Relaxed structures: HfSn3S8

In HfSn3S8, one Sn atom in 6 was replaced by In, Sb or Bi. All runs used one cell of 24 atoms, in which the atoms and the lattice relaxed.

In substituting for Sn in HfSn3S8 (R-3m), 1 in 6, relaxed in r2SCAN (VASP):
{"group": "C2/m", "cell": {"a": 12.932, "b": 7.26, "c": 12.809, "beta": 109.16}, "sites": [["Hf", "4i", 0.2486, 0, 0.7465], ["In", "2c", 0, 0, 0.5], ["S", "4i", 0.1276, 0.5, 0.8802], ["S", "4i", 0.1285, 0.5, 0.3741], ["S", "4i", 0.1291, 0, 0.3824], ["S", "4i", 0.1312, 0, 0.8748], ["S", "8j", 0.1265, 0.2564, 0.1233], ["S", "8j", 0.132, 0.2495, 0.6282], ["Sn", "2b", 0, 0.5, 0], ["Sn", "4e", 0.25, 0.25, 0], ["Sn", "4f", 0.25, 0.25, 0.5]]}

In substituting for Sn in HfSn3S8 (R-3m), 1 in 6, relaxed in PBE (VASP):
{"group": "C2/m", "cell": {"a": 13.087, "b": 7.33, "c": 12.901, "beta": 109.16}, "sites": [["Hf", "4i", 0.2475, 0, 0.7459], ["In", "2c", 0, 0, 0.5], ["S", "4i", 0.128, 0.5, 0.8801], ["S", "4i", 0.1288, 0, 0.3828], ["S", "4i", 0.1295, 0.5, 0.3737], ["S", "4i", 0.1316, 0, 0.8743], ["S", "8j", 0.1272, 0.2581, 0.124], ["S", "8j", 0.1326, 0.2493, 0.6288], ["Sn", "2b", 0, 0.5, 0], ["Sn", "4e", 0.25, 0.25, 0], ["Sn", "4f", 0.25, 0.25, 0.5]]}

Sb substituting for Sn in HfSn3S8 (R-3m), 1 in 6, relaxed in r2SCAN (VASP):
{"group": "C2/m", "cell": {"a": 12.837, "b": 7.372, "c": 12.727, "beta": 109.06}, "sites": [["Hf", "4i", 0.2479, 0.5, 0.2484], ["S", "4i", 0.1288, 0.5, 0.8799], ["S", "4i", 0.1298, 0.5, 0.3773], ["S", "4i", 0.1304, 0, 0.8759], ["S", "4i", 0.1309, 0, 0.3778], ["S", "8j", 0.1261, 0.2571, 0.1246], ["S", "8j", 0.1291, 0.2433, 0.6271], ["Sb", "2c", 0, 0, 0.5], ["Sn", "2b", 0, 0.5, 0], ["Sn", "4e", 0.25, 0.25, 0], ["Sn", "4f", 0.25, 0.25, 0.5]]}

Sb substituting for Sn in HfSn3S8 (R-3m), 1 in 6, relaxed in PBE (VASP):
{"group": "C2/m", "cell": {"a": 12.987, "b": 7.453, "c": 12.814, "beta": 109.18}, "sites": [["Hf", "4i", 0.2479, 0.5, 0.2484], ["S", "4i", 0.129, 0.5, 0.8799], ["S", "4i", 0.1305, 0.5, 0.3767], ["S", "4i", 0.1309, 0, 0.378], ["S", "4i", 0.1309, 0, 0.8753], ["S", "8j", 0.1267, 0.2581, 0.1252], ["S", "8j", 0.1294, 0.242, 0.6275], ["Sb", "2c", 0, 0, 0.5], ["Sn", "2b", 0, 0.5, 0], ["Sn", "4e", 0.25, 0.25, 0], ["Sn", "4f", 0.25, 0.25, 0.5]]}

Bi substituting for Sn in HfSn3S8 (R-3m), 1 in 6, relaxed in r2SCAN (VASP):
{"group": "C2/m", "cell": {"a": 13.022, "b": 7.382, "c": 12.728, "beta": 108.95}, "sites": [["Bi", "2c", 0, 0, 0.5], ["Hf", "4i", 0.2441, 0.5, 0.2488], ["S", "4i", 0.1292, 0.5, 0.378], ["S", "4i", 0.1294, 0.5, 0.8808], ["S", "4i", 0.1339, 0, 0.8752], ["S", "4i", 0.1355, 0, 0.3765], ["S", "8j", 0.125, 0.2576, 0.1229], ["S", "8j", 0.1366, 0.2486, 0.6317], ["Sn", "2b", 0, 0.5, 0], ["Sn", "4e", 0.25, 0.25, 0], ["Sn", "4f", 0.25, 0.25, 0.5]]}

Bi substituting for Sn in HfSn3S8 (R-3m), 1 in 6, relaxed in PBE (VASP):
{"group": "C2/m", "cell": {"a": 13.184, "b": 7.462, "c": 12.812, "beta": 109.07}, "sites": [["Bi", "2c", 0, 0, 0.5], ["Hf", "4i", 0.2439, 0.5, 0.2491], ["S", "4i", 0.1295, 0.5, 0.8807], ["S", "4i", 0.1297, 0.5, 0.3774], ["S", "4i", 0.1347, 0, 0.8745], ["S", "4i", 0.1358, 0, 0.3767], ["S", "8j", 0.1256, 0.2587, 0.1234], ["S", "8j", 0.1372, 0.2472, 0.6323], ["Sn", "2b", 0, 0.5, 0], ["Sn", "4e", 0.25, 0.25, 0], ["Sn", "4f", 0.25, 0.25, 0.5]]}
